Relaxed structures: MgSnP

The outermost plane of Sn on both faces of a (10-11) film of MgSnP was replaced by Si, Ge or Pb. The film has 12 atoms in its cell. They relaxed, at the in-plane lattice that an earlier step gave it.

A (10-11) film of MgSnP, about 8 Å thick (on the ordered crystal's own axes), relaxed in PBEsol:
12
Lattice="9.4972 -0.0001 0 -1.0434 4.3279 0 0 0 19.2168" pbc="T T F"
Sn 8.146 4.254 6.219
P 5.967 3.728 7.241
Mg 3.599 3.157 7.552
P 3.461 0.834 8.324
Mg 6.504 1.568 8.432
Sn 1.033 0.249 8.768
Sn 0.01 2.292 10.449
Mg 4.037 0.973 10.784
P 7.079 1.707 10.893
Mg 5.898 3.712 11.664
P 3.53 3.141 11.975
Sn 1.351 2.615 12.998

A (10-11) film of MgSnP, about 8 Å thick (on the ordered crystal's own axes), relaxed in r2SCAN:
12
Lattice="9.4972 -0.0001 0 -1.0434 4.3279 0 0 0 19.2168" pbc="T T F"
Sn 8.159 4.257 6.201
P 5.976 3.73 7.21
Mg 3.606 3.159 7.508
P 3.491 0.842 8.335
Mg 6.446 1.554 8.416
Sn 1.05 0.253 8.764
Sn -0.006 2.288 10.453
Mg 4.094 0.987 10.801
P 7.049 1.699 10.882
Mg 5.891 3.71 11.709
P 3.521 3.139 12.007
Sn 1.339 2.612 13.016

A (10-11) film of MgSnP, about 8 Å thick (on the ordered crystal's own axes), with Si for the outermost Sn, relaxed in PBEsol:
12
Lattice="9.4972 -0.0001 0 -1.0434 4.3279 0 0 0 19.7803" pbc="T T F"
Si 7.454 4.087 7.091
P 3.074 0.741 8.072
P 5.815 3.692 8.517
Mg 3.412 3.112 8.558
Sn 0.832 0.201 8.915
Mg 7.313 1.763 9.106
Mg 3.227 0.778 10.674
Sn 0.212 2.341 10.865
Mg 6.085 3.757 11.223
P 3.682 3.177 11.263
P 7.467 1.8 11.708
Si 2.043 2.782 12.689

A (10-11) film of MgSnP, about 8 Å thick (on the ordered crystal's own axes), with Si for the outermost Sn, relaxed in r2SCAN:
12
Lattice="9.4972 -0.0001 0 -1.0434 4.3279 0 0 0 19.7803" pbc="T T F"
Si 7.463 4.089 7.091
P 3.079 0.742 8.049
Mg 3.437 3.118 8.498
P 5.836 3.697 8.519
Sn 0.845 0.204 8.907
Mg 7.291 1.758 9.151
Mg 3.25 0.783 10.63
Sn 0.198 2.338 10.873
P 3.661 3.172 11.262
Mg 6.06 3.751 11.282
P 7.461 1.799 11.731
Si 2.034 2.78 12.69

A (10-11) film of MgSnP, about 8 Å thick (on the ordered crystal's own axes), with Ge for the outermost Sn, relaxed in PBEsol:
12
Lattice="9.4972 -0.0001 0 -1.0434 4.3279 0 0 0 19.7803" pbc="T T F"
Ge 7.965 4.21 6.742
P 5.986 3.733 7.739
Mg 3.597 3.157 7.824
P 3.341 0.806 8.419
Mg 6.71 1.618 8.904
Sn 0.953 0.23 9.013
Sn 0.09 2.312 10.767
Mg 3.83 0.923 10.877
P 7.199 1.736 11.361
P 3.511 3.136 12.041
Mg 5.9 3.712 11.956
Ge 1.532 2.659 13.038

A (10-11) film of MgSnP, about 8 Å thick (on the ordered crystal's own axes), with Ge for the outermost Sn, relaxed in r2SCAN:
12
Lattice="9.4972 -0.0001 0 -1.0434 4.3279 0 0 0 19.7803" pbc="T T F"
Ge 8.038 4.227 6.708
P 6.028 3.743 7.625
Mg 3.63 3.165 7.749
P 3.432 0.827 8.486
Mg 6.578 1.586 8.832
Sn 0.999 0.241 9.015
Sn 0.044 2.3 10.766
Mg 3.962 0.955 10.948
P 7.109 1.714 11.295
Mg 5.867 3.704 12.032
P 3.469 3.126 12.155
Ge 1.459 2.642 13.072

A (10-11) film of MgSnP, about 8 Å thick (on the ordered crystal's own axes), with Pb for the outermost Sn, relaxed in PBEsol:
12
Lattice="9.4972 -0.0001 0 -1.0434 4.3279 0 0 0 19.7803" pbc="T T F"
Pb 8.205 4.268 6.396
P 5.954 3.725 7.468
Mg 3.609 3.16 7.891
P 3.47 0.837 8.658
Mg 6.489 1.564 8.656
Sn 1.041 0.251 9.057
Sn 0.003 2.29 10.723
Mg 4.051 0.977 11.124
P 7.071 1.705 11.122
Mg 5.888 3.709 11.89
P 3.543 3.144 12.312
Pb 1.292 2.601 13.384

A (10-11) film of MgSnP, about 8 Å thick (on the ordered crystal's own axes), with Pb for the outermost Sn, relaxed in r2SCAN:
12
Lattice="9.4972 -0.0001 0 -1.0434 4.3279 0 0 0 19.7803" pbc="T T F"
Pb 8.211 4.269 6.378
P 5.956 3.726 7.442
Mg 3.609 3.16 7.843
Mg 6.43 1.55 8.644
P 3.496 0.843 8.666
Sn 1.055 0.254 9.053
Sn -0.012 2.287 10.727
Mg 4.11 0.991 11.136
P 7.044 1.698 11.114
Mg 5.888 3.709 11.937
P 3.541 3.143 12.339
Pb 1.286 2.6 13.402
